Relaxed structures: VO

Shear strain was applied to VO between [100] and [001]. The strain is the decrease of the right angle between them, in hundredths of a radian. Only the atoms relaxed in the strained cells.

VO (P4/nmm), relaxed in LDA (VASP):
{"group": "P4/nmm", "origin": 2, "cell": {"a": 2.812, "c": 4.244}, "sites": [["O", "2c", 0.25, 0.25, 0.1941], ["V", "2c", 0.25, 0.25, 0.7031]]}

VO (P4/nmm), relaxed in r2SCAN-L (VASP):
{"group": "P4/nmm", "origin": 2, "cell": {"a": 2.824, "c": 4.491}, "sites": [["O", "2c", 0.25, 0.25, 0.1824], ["V", "2c", 0.25, 0.25, 0.7062]]}

VO (P4/nmm), relaxed in HSEsol (our DFT code):
{"group": "P4/nmm", "origin": 2, "cell": {"a": 2.809, "c": 4.258}, "sites": [["O", "2c", 0.25, 0.25, 0.1949], ["V", "2c", 0.25, 0.25, 0.6974]]}

VO (P4/nmm), relaxed in HSE06 (our DFT code):
{"group": "P4/nmm", "origin": 2, "cell": {"a": 2.83, "c": 4.309}, "sites": [["O", "2c", 0.25, 0.25, 0.1956], ["V", "2c", 0.25, 0.25, 0.6965]]}

VO (P4/nmm), +0.75% shear strain between [100] and [001], relaxed in PBEsol (our DFT code):
{"group": "P2_1/m", "cell": {"a": 2.797, "b": 2.797, "c": 4.436, "beta": 90.43}, "sites": [["O", "2e", 0.2502, 0.75, 0.1838], ["V", "2e", 0.248, 0.75, 0.7064]]}

VO (P4/nmm), +0.75% shear strain between [100] and [001], relaxed in r2SCAN (our DFT code):
{"group": "P2_1/m", "cell": {"a": 2.842, "b": 2.842, "c": 4.347, "beta": 90.43}, "sites": [["O", "2e", 0.2518, 0.75, 0.193], ["V", "2e", 0.2445, 0.75, 0.7009]]}

VO (P4/nmm), +0.75% shear strain between [100] and [001], relaxed in r2SCAN-L (VASP):
{"group": "P2_1/m", "cell": {"a": 2.824, "b": 2.824, "c": 4.492, "beta": 90.43}, "sites": [["O", "2e", 0.2514, 0.75, 0.1824], ["V", "2e", 0.2463, 0.75, 0.7062]]}

VO (P4/nmm), +1.5% shear strain between [100] and [001], relaxed in PBEsol (our DFT code):
{"group": "P2_1/m", "cell": {"a": 2.797, "b": 2.797, "c": 4.436, "beta": 90.86}, "sites": [["O", "2e", 0.2503, 0.75, 0.1838], ["V", "2e", 0.2457, 0.75, 0.7064]]}

VO (P4/nmm), +1.5% shear strain between [100] and [001], relaxed in r2SCAN (our DFT code):
{"group": "P2_1/m", "cell": {"a": 2.842, "b": 2.842, "c": 4.347, "beta": 90.86}, "sites": [["O", "2e", 0.2538, 0.75, 0.194], ["V", "2e", 0.2361, 0.75, 0.7006]]}

VO (P4/nmm), +1.5% shear strain between [100] and [001], relaxed in r2SCAN-L (VASP):
{"group": "P2_1/m", "cell": {"a": 2.824, "b": 2.824, "c": 4.492, "beta": 90.86}, "sites": [["O", "2e", 0.252, 0.75, 0.1824], ["V", "2e", 0.2425, 0.75, 0.7062]]}

VO (P4/nmm), +1.5% shear strain between [100] and [001], relaxed in HSEsol (our DFT code):
{"group": "P2_1/m", "cell": {"a": 2.809, "b": 2.809, "c": 4.258, "beta": 90.86}, "sites": [["O", "2e", 0.2653, 0.75, 0.2022], ["V", "2e", 0.2099, 0.75, 0.6953]]}

VO (P4/nmm), +1.5% shear strain between [100] and [001], relaxed in HSE06 (our DFT code):
{"group": "P2_1/m", "cell": {"a": 2.829, "b": 2.829, "c": 4.31, "beta": 90.86}, "sites": [["O", "2e", 0.2721, 0.75, 0.2078], ["V", "2e", 0.2002, 0.75, 0.6935]]}

VO (P4/nmm), +2.25% shear strain between [100] and [001], relaxed in PBEsol (our DFT code):
{"group": "P2_1/m", "cell": {"a": 2.797, "b": 2.797, "c": 4.436, "beta": 91.29}, "sites": [["O", "2e", 0.2506, 0.75, 0.1839], ["V", "2e", 0.2448, 0.75, 0.7064]]}

VO (P4/nmm), +2.25% shear strain between [100] and [001], relaxed in LDA (VASP):
{"group": "P2_1/m", "cell": {"a": 2.812, "b": 2.812, "c": 4.245, "beta": 91.29}, "sites": [["O", "2e", 0.2515, 0.75, 0.195], ["V", "2e", 0.2389, 0.75, 0.7031]]}

VO (P4/nmm), +2.25% shear strain between [100] and [001], relaxed in r2SCAN (our DFT code):
{"group": "P2_1/m", "cell": {"a": 2.842, "b": 2.842, "c": 4.347, "beta": 91.29}, "sites": [["O", "2e", 0.255, 0.75, 0.1948], ["V", "2e", 0.2314, 0.75, 0.7004]]}

VO (P4/nmm), +2.25% shear strain between [100] and [001], relaxed in r2SCAN-L (VASP):
{"group": "P2_1/m", "cell": {"a": 2.824, "b": 2.824, "c": 4.492, "beta": 91.29}, "sites": [["O", "2e", 0.2526, 0.75, 0.1827], ["V", "2e", 0.2401, 0.75, 0.7062]]}

VO (P4/nmm), +2.25% shear strain between [100] and [001], relaxed in HSEsol (our DFT code):
{"group": "P2_1/m", "cell": {"a": 2.809, "b": 2.809, "c": 4.258, "beta": 91.29}, "sites": [["O", "2e", 0.2677, 0.75, 0.2045], ["V", "2e", 0.2063, 0.75, 0.6954]]}

VO (P4/nmm), +2.25% shear strain between [100] and [001], relaxed in HSE06 (our DFT code):
{"group": "P2_1/m", "cell": {"a": 2.829, "b": 2.829, "c": 4.31, "beta": 91.29}, "sites": [["O", "2e", 0.2705, 0.75, 0.2071], ["V", "2e", 0.2016, 0.75, 0.6937]]}
